Relaxed structures from a DFT study of As on O's site in Al2O3 (R-3c); As relaxed off the site, like an interstitial beside a vacancy

They can include metastable forms, forms that only their symmetry keeps from distorting, and reference structures, such as a clean host or a free molecule. Many lattices were held, and may come from another functional.

A supercell with the defect (32 Al, 1 As and 47 O atoms, charge +5), relaxed in r2SCAN:
80
Lattice="-4.7539 -8.2341 0 -9.5079 0 0 -4.7539 -2.7447 -8.6536" pbc="T T T"
Al -9.512 -5.483 -8.644
Al -14.241 -8.22 -8.412
Al -9.485 -8.174 -8.379
Al -11.861 -4.162 -8.373
Al -7.197 -4.1 -8.389
Al -4.768 -2.731 -8.355
O -13.349 -9.609 -7.583
O -8.584 -9.609 -7.591
O -15.914 -8.284 -7.63
O -11.143 -8.33 -7.618
O -13.523 -6.723 -7.583
O -6.22 -5.462 -7.63
O -13.522 -4.169 -7.563
O -11.183 -2.63 -7.571
O -6.414 -2.622 -7.633
O -8.779 -6.738 -7.525
O -10.963 -5.486 -7.522
O -8.789 -4.222 -7.526
Al -11.876 -6.879 -6.727
Al -7.122 -6.797 -6.733
Al -9.516 -2.74 -6.72
Al -16.541 -9.452 -6.401
Al -11.91 -9.629 -6.311
Al -14.249 -5.519 -6.306
Al -9.511 -5.491 -6.118
O -15.196 -6.852 -5.453
O -15.025 -9.727 -5.446
O -10.287 -9.657 -5.391
O -7.877 -8.176 -5.42
O -12.598 -8.123 -5.444
O -10.442 -6.87 -5.368
O -7.845 -5.6 -5.376
O -12.63 -5.548 -5.401
O -5.537 -4.067 -5.432
O -10.272 -3.996 -5.375
O -8.049 -2.744 -5.41
As -4.449 -2.747 -5.4
Al -14.265 -8.231 -4.703
Al -9.495 -8.202 -4.516
Al -7.157 -4.095 -4.51
Al -11.786 -4.27 -4.421
Al -11.877 -6.925 -4.088
Al -7.122 -6.842 -4.094
Al -9.516 -2.747 -4.101
O -6.209 -8.234 -3.3
O -13.533 -6.981 -3.295
O -8.79 -1.263 -3.295
O -4.015 -1.318 -3.258
O -10.973 -8.26 -3.193
O -8.768 -6.998 -3.238
O -11.162 -5.435 -3.19
O -6.39 -5.389 -3.203
O -8.595 -4.112 -3.238
O -3.832 -4.11 -3.233
O -11.181 -2.856 -3.249
O -6.411 -2.862 -3.188
Al -4.768 -2.755 -2.462
Al -9.487 -5.501 -2.409
Al -4.732 -5.546 -2.442
Al -7.197 -1.386 -2.431
Al -2.352 -1.325 -2.448
Al -14.266 -8.238 -2.176
Al -9.502 -8.18 -1.905
Al -11.842 -4.156 -1.866
Al -7.189 -4.128 -1.906
O -5.432 -4.118 -1.152
O -3.22 -2.653 -1.155
O -7.853 -8.374 -1.103
O -10.222 -6.749 -1.073
O -12.838 -5.488 -1.084
O -8.057 -5.489 -1.084
O -10.221 -4.229 -1.094
O -7.853 -2.604 -1.064
O -5.595 -1.462 -1.145
O -12.725 -8.326 -1.014
O -5.432 -6.862 -1.015
O -10.35 -1.281 -1.022
Al -11.843 -6.821 -0.301
Al -7.189 -6.85 -0.262
Al -9.502 -2.797 -0.263

A supercell with the defect (64 Al, 1 As and 95 O atoms, charge +5), relaxed in r2SCAN:
160
Lattice="9.5079 -5.4894 -4.3268 0 10.9788 -4.3268 9.5079 5.4894 4.3268" pbc="T T T"
Al 9.493 5.499 -8.296
O 10.284 4.068 -7.526
Al 12.019 7.023 -6.383
Al 9.509 2.689 -6.292
Al 7.089 6.853 -6.293
O 11.146 0.131 -5.415
O 8.586 1.371 -5.415
O 6.408 2.639 -5.404
O 11.142 2.689 -5.399
O 8.735 4.167 -5.424
O 13.521 4.224 -5.401
O 6.225 5.489 -5.408
As 9.826 5.488 -5.409
O 4.029 6.753 -5.41
O 8.735 6.81 -5.391
O 13.521 6.754 -5.414
O 6.408 8.338 -5.411
O 11.142 8.288 -5.417
O 8.586 9.606 -5.4
O 13.328 9.589 -5.419
Al 9.491 0.009 -4.573
Al 4.766 8.231 -4.578
Al 14.263 8.234 -4.56
Al 7.089 4.125 -4.522
Al 9.509 8.288 -4.523
Al 12.019 3.954 -4.432
Al 9.486 -2.665 -4.062
Al 11.876 1.315 -4.084
Al 7.117 1.371 -4.087
Al 4.739 5.499 -4.092
Al 14.287 5.489 -4.086
Al 2.445 9.587 -4.055
Al 7.128 9.616 -4.088
Al 11.906 9.608 -4.079
Al 16.58 9.567 -4.06
O 5.458 1.26 -3.253
O 12.59 5.347 -3.29
O 10.284 6.911 -3.289
O 0.745 6.991 -3.254
O 12.817 8.234 -3.254
O 17.581 8.23 -3.256
O 17.344 11.071 -3.275
O 15.172 12.338 -3.251
O 10.426 -4.098 -3.24
O 7.848 -2.867 -3.247
O 10.236 -1.245 -3.239
O 8.048 -0.001 -3.244
O 12.806 0 -3.244
O 10.236 1.244 -3.25
O 14.975 1.253 -3.232
O 12.614 2.794 -3.188
O 3.102 2.87 -3.245
O 7.848 2.866 -3.242
O 5.664 4.129 -3.237
O 10.426 4.097 -3.249
O 15.186 4.097 -3.249
O 3.104 5.386 -3.247
O 7.836 5.396 -3.213
O 5.465 6.979 -3.248
O 14.988 6.972 -3.247
O 3.309 8.233 -3.235
O 8.073 8.237 -3.233
O 5.48 9.495 -3.242
O 10.252 9.477 -3.235
O 14.973 9.488 -3.241
O 3.082 11.12 -3.199
O 7.863 11.106 -3.248
O 12.612 11.081 -3.241
O 10.439 12.338 -3.234
Al 9.493 5.479 -2.52
Al 7.117 -1.372 -2.402
Al 11.876 -1.316 -2.405
Al 4.741 2.746 -2.418
Al 9.486 2.665 -2.427
Al 14.289 2.723 -2.378
Al 2.399 6.859 -2.409
Al 7.072 6.9 -2.428
Al 11.953 6.88 -2.433
Al 16.636 6.851 -2.401
Al 4.779 10.978 -2.403
Al 9.509 10.987 -2.404
Al 14.247 10.968 -2.397
Al 4.764 0.006 -1.927
Al 9.491 -0.01 -1.916
Al 14.245 -0.005 -1.919
Al 11.922 4.044 -1.863
Al 2.388 4.144 -1.932
Al 7.054 4.118 -1.916
Al 16.63 4.122 -1.921
Al 4.755 8.233 -1.928
Al 14.274 8.237 -1.911
Al 9.529 8.307 -1.901
Al 7.132 12.345 -1.927
Al 11.892 12.334 -1.915
O 8.817 4.143 -1.204
O 11.026 5.549 -1.202
O 8.71 6.762 -1.21
O 3.803 -1.339 -1.068
O 6.4 -0.112 -1.08
O 11.146 -0.132 -1.074
O 15.915 -0.133 -1.102
O 4.029 1.484 -1.092
O 8.773 1.516 -1.079
O 13.538 1.477 -1.067
O 6.212 2.744 -1.076
O 10.943 2.73 -1.063
O 15.72 2.744 -1.086
O 1.435 2.759 -1.099
O 4.03 4.012 -1.095
O 13.536 4.004 -1.07
O 18.28 3.972 -1.083
O 6.407 5.621 -1.06
O 15.908 5.6 -1.082
O 13.311 6.828 -1.093
O 3.82 6.878 -1.07
O 6.436 8.109 -1.081
O 11.164 8.101 -1.083
O 8.776 9.721 -1.071
O 13.537 9.714 -1.078
O 6.202 10.978 -1.081
O 10.956 10.978 -1.081
O 8.776 12.235 -1.091
O 6.436 13.847 -1.081
O 11.164 13.855 -1.078
O 1.518 -0.06 -0.96
O 18.325 1.345 -0.958
O 8.711 15.195 -0.951
Al 2.414 1.445 -0.298
Al 9.529 13.649 -0.261
Al 11.896 1.344 -0.23
Al 7.123 1.366 -0.241
Al 16.561 1.371 -0.246
Al 4.738 5.493 -0.243
Al 14.272 5.483 -0.235
Al 7.132 9.611 -0.235
Al 11.892 9.622 -0.247
Al 9.51 5.488 -0.102
Al 4.781 2.765 0.216
Al 11.915 6.909 0.249
Al 9.509 10.969 0.242
Al 9.535 2.689 0.259
Al 14.249 2.742 0.257
Al 7.067 6.861 0.259
O 3.106 2.694 1.026
O 5.678 1.391 1.087
O 12.61 2.618 1.083
O 7.888 2.687 1.084
O 5.467 4.236 1.07
O 10.239 4.224 1.084
O 14.966 4.229 1.092
O 8.051 5.489 1.082
O 12.742 5.489 1.083
O 10.239 6.754 1.081
O 7.888 8.291 1.081
O 10.439 9.619 1.072
O 7.863 10.85 1.086
Al 7.067 4.117 1.905
Al 11.915 4.069 1.916
Al 9.535 8.288 1.906
Al 9.51 5.49 2.267

A supercell with the defect (32 Al, 1 As and 47 O atoms, charge +5), relaxed in HSE06:
80
Lattice="-4.7509 -8.2288 0 -9.5018 0 0 -4.7509 -2.7429 -8.6486" pbc="T T T"
Al -9.506 -5.481 -8.634
Al -14.231 -8.216 -8.403
Al -9.477 -8.173 -8.368
Al -11.855 -4.16 -8.36
Al -7.191 -4.099 -8.381
Al -4.765 -2.731 -8.348
O -13.34 -9.605 -7.576
O -8.578 -9.607 -7.579
O -15.904 -8.279 -7.624
O -11.135 -8.326 -7.611
O -13.513 -6.718 -7.575
O -6.215 -5.459 -7.623
O -11.175 -2.63 -7.561
O -6.409 -2.622 -7.627
O -8.774 -6.736 -7.516
O -10.955 -5.484 -7.512
O -13.513 -4.163 -7.549
O -8.782 -4.222 -7.518
Al -11.868 -6.877 -6.721
Al -7.117 -6.792 -6.727
Al -9.509 -2.74 -6.714
Al -16.526 -9.445 -6.395
Al -11.902 -9.623 -6.305
Al -14.239 -5.517 -6.298
Al -9.504 -5.49 -6.108
O -15.014 -9.723 -5.441
O -10.279 -9.657 -5.387
O -7.871 -8.175 -5.414
O -12.589 -8.119 -5.438
O -10.435 -6.868 -5.36
O -15.186 -6.849 -5.447
O -7.839 -5.599 -5.369
O -12.621 -5.545 -5.394
O -5.531 -4.063 -5.423
O -10.264 -3.996 -5.367
O -8.043 -2.745 -5.404
As -4.449 -2.747 -5.394
Al -14.255 -8.228 -4.7
Al -9.488 -8.2 -4.511
Al -7.152 -4.095 -4.503
Al -11.774 -4.272 -4.414
Al -11.868 -6.924 -4.081
Al -7.117 -6.84 -4.087
Al -9.509 -2.748 -4.094
O -6.204 -8.232 -3.296
O -13.524 -6.978 -3.291
O -8.783 -1.263 -3.29
O -4.012 -1.325 -3.259
O -10.965 -8.257 -3.186
O -8.762 -6.997 -3.233
O -11.154 -5.435 -3.183
O -6.385 -5.388 -3.197
O -8.589 -4.111 -3.232
O -3.83 -4.107 -3.232
O -11.173 -2.857 -3.245
O -6.406 -2.863 -3.181
Al -4.764 -2.756 -2.456
Al -9.48 -5.5 -2.404
Al -4.727 -5.543 -2.44
Al -7.191 -1.388 -2.426
Al -2.353 -1.327 -2.448
Al -14.257 -8.235 -2.172
Al -9.495 -8.178 -1.899
Al -11.836 -4.155 -1.86
Al -7.183 -4.126 -1.899
O -3.218 -2.654 -1.152
O -7.847 -8.372 -1.101
O -10.215 -6.747 -1.069
O -12.831 -5.487 -1.08
O -8.052 -5.487 -1.08
O -10.214 -4.228 -1.091
O -5.428 -4.117 -1.148
O -7.847 -2.603 -1.058
O -5.589 -1.463 -1.142
O -12.717 -8.322 -1.008
O -5.428 -6.86 -1.011
O -10.342 -1.282 -1.017
Al -11.836 -6.819 -0.3
Al -7.183 -6.848 -0.26
Al -9.496 -2.796 -0.26

A supercell with the defect (32 Al, 1 As and 47 O atoms, charge +5), relaxed in PBEsol:
80
Lattice="-4.7727 -8.2666 0 -9.5455 0 0 -4.7727 -2.7555 -8.6721" pbc="T T T"
Al -9.549 -5.507 -8.663
Al -14.297 -8.254 -8.423
Al -9.523 -8.21 -8.39
Al -11.908 -4.179 -8.382
Al -7.224 -4.119 -8.402
Al -4.788 -2.744 -8.355
O -13.401 -9.65 -7.596
O -8.615 -9.649 -7.594
O -11.189 -8.366 -7.634
O -15.979 -8.319 -7.645
O -13.576 -6.748 -7.596
O -6.241 -5.486 -7.645
O -13.571 -4.184 -7.559
O -11.226 -2.64 -7.584
O -6.443 -2.634 -7.641
O -8.815 -6.766 -7.536
O -11.004 -5.509 -7.532
O -8.823 -4.243 -7.537
Al -11.922 -6.908 -6.741
Al -7.149 -6.826 -6.747
Al -9.552 -2.753 -6.734
Al -16.605 -9.492 -6.406
Al -11.956 -9.67 -6.318
Al -14.305 -5.542 -6.311
Al -9.547 -5.515 -6.125
O -15.082 -9.771 -5.452
O -12.644 -8.156 -5.452
O -15.257 -6.881 -5.46
O -10.331 -9.694 -5.399
O -7.906 -8.207 -5.427
O -10.485 -6.9 -5.377
O -12.678 -5.576 -5.409
O -7.873 -5.626 -5.384
O -5.563 -4.089 -5.442
O -10.31 -4.012 -5.385
O -8.083 -2.757 -5.418
As -4.455 -2.76 -5.402
Al -14.319 -8.266 -4.712
Al -9.533 -8.238 -4.528
Al -7.184 -4.112 -4.52
Al -11.83 -4.288 -4.433
Al -11.923 -6.954 -4.091
Al -7.15 -6.872 -4.097
Al -9.552 -2.76 -4.103
O -6.231 -8.27 -3.305
O -13.587 -7.011 -3.301
O -11.224 -2.872 -3.252
O -8.824 -1.267 -3.301
O -4.026 -1.33 -3.28
O -11.013 -8.294 -3.194
O -8.802 -7.031 -3.241
O -11.208 -5.459 -3.191
O -6.417 -5.41 -3.205
O -8.627 -4.129 -3.241
O -3.846 -4.128 -3.247
O -6.44 -2.876 -3.197
Al -4.787 -2.768 -2.475
Al -2.361 -1.334 -2.455
Al -4.751 -5.569 -2.448
Al -9.524 -5.525 -2.414
Al -7.224 -1.393 -2.435
Al -14.322 -8.272 -2.173
Al -9.539 -8.213 -1.902
Al -11.889 -4.174 -1.864
Al -7.217 -4.145 -1.903
O -5.452 -4.138 -1.153
O -3.232 -2.665 -1.157
O -7.882 -8.413 -1.105
O -10.26 -6.775 -1.071
O -12.893 -5.512 -1.083
O -8.092 -5.513 -1.083
O -10.258 -4.251 -1.095
O -7.881 -2.612 -1.061
O -5.616 -1.47 -1.148
O -12.774 -8.363 -1.01
O -5.452 -6.89 -1.012
O -10.391 -1.288 -1.017
Al -11.89 -6.85 -0.301
Al -7.216 -6.88 -0.263
Al -9.539 -2.81 -0.263
